Relaxed structures: VCrPt6

Biaxial strain was applied to VCrPt6 in the (001) plane. Positive strain is tensile. The atoms and the rest of the lattice relaxed, so that the only stress is the imposed one.

VCrPt6 (P4/mmm), spin-polarized, relaxed in r2SCAN (our DFT code):
{"group": "P4/mmm", "cell": {"a": 5.501, "c": 3.904}, "sites": [["Cr", "1c", 0.5, 0.5, 0], ["Pt", "2f", 0, 0.5, 0], ["Pt", "4k", 0.2469, 0.2469, 0.5], ["V", "1a", 0, 0, 0]]}

VCrPt6 (P4/mmm), spin-polarized, relaxed in PBEsol (our DFT code):
{"group": "P4/mmm", "cell": {"a": 5.467, "c": 3.868}, "sites": [["Cr", "1c", 0.5, 0.5, 0], ["Pt", "2f", 0, 0.5, 0], ["Pt", "4k", 0.2474, 0.2474, 0.5], ["V", "1a", 0, 0, 0]]}

VCrPt6 (P4/mmm), spin-polarized, relaxed in BEEF-vdW (VASP):
{"group": "P4/mmm", "cell": {"a": 5.567, "c": 3.938}, "sites": [["Cr", "1c", 0.5, 0.5, 0], ["Pt", "2f", 0, 0.5, 0], ["Pt", "4k", 0.2464, 0.2464, 0.5], ["V", "1a", 0, 0, 0]]}

VCrPt6 (P4/mmm), spin-polarized, relaxed in HSE06 (our DFT code):
{"group": "P4/mmm", "cell": {"a": 5.514, "c": 3.908}, "sites": [["Cr", "1c", 0.5, 0.5, 0], ["Pt", "2f", 0, 0.5, 0], ["Pt", "4k", 0.2466, 0.2466, 0.5], ["V", "1a", 0, 0, 0]]}

VCrPt6 (P4/mmm), -1.5% biaxial strain in the (001) plane, spin-polarized, relaxed in r2SCAN (our DFT code):
{"group": "P4/mmm", "cell": {"a": 5.419, "c": 3.963}, "sites": [["Cr", "1c", 0.5, 0.5, 0], ["Pt", "2f", 0, 0.5, 0], ["Pt", "4k", 0.2475, 0.2475, 0.5], ["V", "1a", 0, 0, 0]]}

VCrPt6 (P4/mmm), -1.5% biaxial strain in the (001) plane, spin-polarized, relaxed in PBEsol (our DFT code):
{"group": "P4/mmm", "cell": {"a": 5.384, "c": 3.928}, "sites": [["Cr", "1c", 0.5, 0.5, 0], ["Pt", "2f", 0, 0.5, 0], ["Pt", "4k", 0.248, 0.248, 0.5], ["V", "1a", 0, 0, 0]]}

VCrPt6 (P4/mmm), -1.5% biaxial strain in the (001) plane, spin-polarized, relaxed in BEEF-vdW (VASP):
{"group": "P4/mmm", "cell": {"a": 5.484, "c": 3.999}, "sites": [["Cr", "1c", 0.5, 0.5, 0], ["Pt", "2f", 0, 0.5, 0], ["Pt", "4k", 0.2472, 0.2472, 0.5], ["V", "1a", 0, 0, 0]]}

VCrPt6 (P4/mmm), -1.5% biaxial strain in the (001) plane, spin-polarized, relaxed in HSE06 (our DFT code):
{"group": "P4/mmm", "cell": {"a": 5.431, "c": 3.966}, "sites": [["Cr", "1c", 0.5, 0.5, 0], ["Pt", "2f", 0, 0.5, 0], ["Pt", "4k", 0.2472, 0.2472, 0.5], ["V", "1a", 0, 0, 0]]}

VCrPt6 (P4/mmm), -0.75% biaxial strain in the (001) plane, spin-polarized, relaxed in r2SCAN (our DFT code):
{"group": "P4/mmm", "cell": {"a": 5.46, "c": 3.934}, "sites": [["Cr", "1c", 0.5, 0.5, 0], ["Pt", "2f", 0, 0.5, 0], ["Pt", "4k", 0.2472, 0.2472, 0.5], ["V", "1a", 0, 0, 0]]}

VCrPt6 (P4/mmm), -0.75% biaxial strain in the (001) plane, spin-polarized, relaxed in PBEsol (our DFT code):
{"group": "P4/mmm", "cell": {"a": 5.425, "c": 3.898}, "sites": [["Cr", "1c", 0.5, 0.5, 0], ["Pt", "2f", 0, 0.5, 0], ["Pt", "4k", 0.2477, 0.2477, 0.5], ["V", "1a", 0, 0, 0]]}

VCrPt6 (P4/mmm), -0.75% biaxial strain in the (001) plane, spin-polarized, relaxed in BEEF-vdW (VASP):
{"group": "P4/mmm", "cell": {"a": 5.526, "c": 3.969}, "sites": [["Cr", "1c", 0.5, 0.5, 0], ["Pt", "2f", 0, 0.5, 0], ["Pt", "4k", 0.2468, 0.2468, 0.5], ["V", "1a", 0, 0, 0]]}

VCrPt6 (P4/mmm), -0.75% biaxial strain in the (001) plane, spin-polarized, relaxed in HSE06 (our DFT code):
{"group": "P4/mmm", "cell": {"a": 5.472, "c": 3.938}, "sites": [["Cr", "1c", 0.5, 0.5, 0], ["Pt", "2f", 0, 0.5, 0], ["Pt", "4k", 0.2469, 0.2469, 0.5], ["V", "1a", 0, 0, 0]]}

VCrPt6 (P4/mmm), +0.75% biaxial strain in the (001) plane, spin-polarized, relaxed in r2SCAN (our DFT code):
{"group": "P4/mmm", "cell": {"a": 5.543, "c": 3.873}, "sites": [["Cr", "1c", 0.5, 0.5, 0], ["Pt", "2f", 0, 0.5, 0], ["Pt", "4k", 0.2465, 0.2465, 0.5], ["V", "1a", 0, 0, 0]]}

VCrPt6 (P4/mmm), +0.75% biaxial strain in the (001) plane, spin-polarized, relaxed in PBEsol (our DFT code):
{"group": "P4/mmm", "cell": {"a": 5.507, "c": 3.838}, "sites": [["Cr", "1c", 0.5, 0.5, 0], ["Pt", "2f", 0, 0.5, 0], ["Pt", "4k", 0.247, 0.247, 0.5], ["V", "1a", 0, 0, 0]]}

VCrPt6 (P4/mmm), +0.75% biaxial strain in the (001) plane, spin-polarized, relaxed in BEEF-vdW (VASP):
{"group": "P4/mmm", "cell": {"a": 5.609, "c": 3.907}, "sites": [["Cr", "1c", 0.5, 0.5, 0], ["Pt", "2f", 0, 0.5, 0], ["Pt", "4k", 0.2459, 0.2459, 0.5], ["V", "1a", 0, 0, 0]]}

VCrPt6 (P4/mmm), +0.75% biaxial strain in the (001) plane, spin-polarized, relaxed in HSE06 (our DFT code):
{"group": "P4/mmm", "cell": {"a": 5.555, "c": 3.878}, "sites": [["Cr", "1c", 0.5, 0.5, 0], ["Pt", "2f", 0, 0.5, 0], ["Pt", "4k", 0.2463, 0.2463, 0.5], ["V", "1a", 0, 0, 0]]}

VCrPt6 (P4/mmm), +1.5% biaxial strain in the (001) plane, spin-polarized, relaxed in r2SCAN (our DFT code):
{"group": "P4/mmm", "cell": {"a": 5.584, "c": 3.84}, "sites": [["Cr", "1c", 0.5, 0.5, 0], ["Pt", "2f", 0, 0.5, 0], ["Pt", "4k", 0.2463, 0.2463, 0.5], ["V", "1a", 0, 0, 0]]}

VCrPt6 (P4/mmm), +1.5% biaxial strain in the (001) plane, spin-polarized, relaxed in PBEsol (our DFT code):
{"group": "P4/mmm", "cell": {"a": 5.548, "c": 3.807}, "sites": [["Cr", "1c", 0.5, 0.5, 0], ["Pt", "2f", 0, 0.5, 0], ["Pt", "4k", 0.2467, 0.2467, 0.5], ["V", "1a", 0, 0, 0]]}

VCrPt6 (P4/mmm), +1.5% biaxial strain in the (001) plane, spin-polarized, relaxed in BEEF-vdW (VASP):
{"group": "P4/mmm", "cell": {"a": 5.651, "c": 3.875}, "sites": [["Cr", "1c", 0.5, 0.5, 0], ["Pt", "2f", 0, 0.5, 0], ["Pt", "4k", 0.2454, 0.2454, 0.5], ["V", "1a", 0, 0, 0]]}

VCrPt6 (P4/mmm), +1.5% biaxial strain in the (001) plane, spin-polarized, relaxed in HSE06 (our DFT code) (doubtful: the cells may be in different spin or electronic states, so their differences needn't come from the stated change):
{"group": "P4/mmm", "cell": {"a": 5.596, "c": 3.85}, "sites": [["Cr", "1c", 0.5, 0.5, 0], ["Pt", "2f", 0, 0.5, 0], ["Pt", "4k", 0.2474, 0.2474, 0.5], ["V", "1a", 0, 0, 0]]}

VCrPt6 (P4/mmm), +1.5% biaxial strain in the (001) plane, other dimensions held, spin-polarized, relaxed in r2SCAN (our DFT code):
{"group": "P4/mmm", "cell": {"a": 5.584, "c": 3.903}, "sites": [["Cr", "1c", 0.5, 0.5, 0], ["Pt", "2f", 0, 0.5, 0], ["Pt", "4k", 0.2462, 0.2462, 0.5], ["V", "1a", 0, 0, 0]]}

VCrPt6 (P4/mmm), +1.5% biaxial strain in the (001) plane, other dimensions held, spin-polarized, relaxed in PBEsol (our DFT code):
{"group": "P4/mmm", "cell": {"a": 5.548, "c": 3.868}, "sites": [["Cr", "1c", 0.5, 0.5, 0], ["Pt", "2f", 0, 0.5, 0], ["Pt", "4k", 0.2467, 0.2467, 0.5], ["V", "1a", 0, 0, 0]]}

VCrPt6 (P4/mmm), +1.5% biaxial strain in the (001) plane, other dimensions held, spin-polarized, relaxed in BEEF-vdW (VASP):
{"group": "P4/mmm", "cell": {"a": 5.651, "c": 3.938}, "sites": [["Cr", "1c", 0.5, 0.5, 0], ["Pt", "2f", 0, 0.5, 0], ["Pt", "4k", 0.2454, 0.2454, 0.5], ["V", "1a", 0, 0, 0]]}

VCrPt6 (P4/mmm), +1.5% biaxial strain in the (001) plane, other dimensions held, spin-polarized, relaxed in HSE06 (our DFT code):
{"group": "P4/mmm", "cell": {"a": 5.596, "c": 3.908}, "sites": [["Cr", "1c", 0.5, 0.5, 0], ["Pt", "2f", 0, 0.5, 0], ["Pt", "4k", 0.2461, 0.2461, 0.5], ["V", "1a", 0, 0, 0]]}
